Crystal record: Y3Rh2AgIn3 (P-62m)

The starting structure is a calculated one from the Open Quantum Materials Database.

We optimised the atoms and lattice with plane-wave r2SCAN in our DFT code, keeping the symmetry. For comparison we relaxed it with PBEsol (our DFT code), the machine-learned potential PET-OMAD-S and the hybrid HSEsol (our DFT code).

Computing times, on virtual CPUs of a shared Intel Xeon server
Method | k-points | One run
r2SCAN (our DFT code) | 5×5×8 | 2.3 min on 1 CPU
r2SCAN (VASP) | 5×5×8 | not given
PBEsol (our DFT code) | 5×5×8 | 98 s on 1 CPU
r2SCAN+rVV10 (our DFT code) | 5×5×8 | 78 s on 1 CPU
MN15-L (VASP) | 5×5×8 | not given
HSEsol (our DFT code) | 5×5×8 | 2.2 min on 6 CPUs
HSE06 (our DFT code) | 5×5×8 | 2.3 min on 6 CPUs
PET-OMAD-S | n/a | under 1 s on 1 CPU
One run is the wall time to compute the 9-atom cell from scratch, at fixed geometry with those k-points, plus any analysis of its bands, orbitals and charges, which differs between methods.

HSEsol tends to make a metal's bands too wide and its moments too large, so a GGA is often nearer to measurement. HSEsol is HSE06's screened hybrid on PBEsol in place of PBE. The density of states is a broadened average over interpolated bands, and can be 20% or more from the value at the Fermi level itself. The k-mesh alone can make changes of about 3% in the density of states, so its trend here is hardly resolved.

Method | Formation energy (eV/atom) | Bulk modulus (GPa) | Density of states within 0.4 eV of E_F (states/eV per atom)
r2SCAN | −0.732 | n/a | 0.57
PBEsol | −0.669 | 98 | 0.60
PET-OMAD-S | −0.671 | 91 | n/a
HSEsol | n/a | n/a | 0.47

At 0 K, PBEsol finds no imaginary vibration at the zone centre.

data_Y3Rh2AgIn3
_symmetry_space_group_name_H-M 'P-62m'
_symmetry_Int_Tables_number 189
_cell_length_a 7.67
_cell_length_b 7.67
_cell_length_c 3.841
_cell_angle_alpha 90
_cell_angle_beta 90
_cell_angle_gamma 120
loop_
_atom_site_label
_atom_site_fract_x
_atom_site_fract_y
_atom_site_fract_z
Y1 0 0.5879 0
Rh1 0.3333 0.6667 0.5
Ag1 0 0 0
In1 0 0.2673 0.5